Crystal record: LiScAuIn (F-43m)

This crystal was derived from LiScAuAl (F-43m) by replacing Al by In.

Method
We optimised the atoms and lattice with plane-wave r2SCAN in VASP, keeping the symmetry. For comparison we relaxed it with PBEsol (Quantum ESPRESSO).

Computing times, on virtual CPUs of a shared Intel Xeon server
Method | k-points | One run
r2SCAN (VASP) | 9×9×9 | not given
PBEsol (Quantum ESPRESSO) | 9×9×9 | not given
MS2 (GPAW) | 9×9×9 | 91 s on 2 CPUs
TASK (GPAW) | 9×9×9 | 1.7 min on 2 CPUs
SCAN0 (VASP) | 5×5×5 | not given
HSE06 (VASP) | 5×5×5 | not given
One run is the wall time to compute the 4-atom cell from scratch, at fixed geometry with those k-points, plus any analysis of its bands, orbitals and charges, which differs between methods.

A mobility here is the drift mobility that phonons alone allow, with no impurities, defects or alloy disorder; a Hall mobility can be 0.6 to 2 times that. It is from the Boltzmann equation at the r2SCAN geometry, with bands fitted to a separate HSE06 run and spin–orbit coupling added. The phonons and couplings are PBEsol's, as the program for them takes no meta-GGA. The phonons are adjusted to match the speeds of sound and zone-centre vibrations of r2SCAN (VASP), and PBEsol's permittivity is lowered by a rule tuned to measured ones. In tests with r2SCAN the mobility was 0.7 to 1.2 times the highest measured one for the purest crystals (Si, Ge, GaAs and InP). Across 33 crystals this ratio was typically 1.3, as it was with PBEsol, and between 0.8 and 5 in four cases out of five. A change of under about 10% can be numerical.

Properties
Method | Band gap (eV) | Formation energy (eV/atom) | Volume per atom (Å³) | Electron mobility at 300 K (mean over directions), in cm²/(V s)
r2SCAN | 0.30 | −0.704 | 18.00 | 136
PBEsol | 0.23 | −0.659 | 17.54 | n/a

In r2SCAN the gap is indirect; the valence edge is mainly Sc d; the conduction edge is mainly Sc d and Au d. SCAN0 typically makes a semiconductor's gap 0.7 eV too wide. The hybrid SCAN0 in the program VASP disagrees on the band gap, giving 1.14 eV.

Stability
At 0 K, r2SCAN finds no imaginary vibration at the zone centre.

Structure
data_LiScAuIn
_symmetry_space_group_name_H-M 'F-43m'
_symmetry_Int_Tables_number 216
_cell_length_a 6.604
_cell_length_b 6.604
_cell_length_c 6.604
_cell_angle_alpha 90
_cell_angle_beta 90
_cell_angle_gamma 90
loop_
_atom_site_label
_atom_site_fract_x
_atom_site_fract_y
_atom_site_fract_z
Li1 0 0 0
In1 0.25 0.25 0.75
Sc1 0.25 0.25 0.25
Au1 0 0 0.5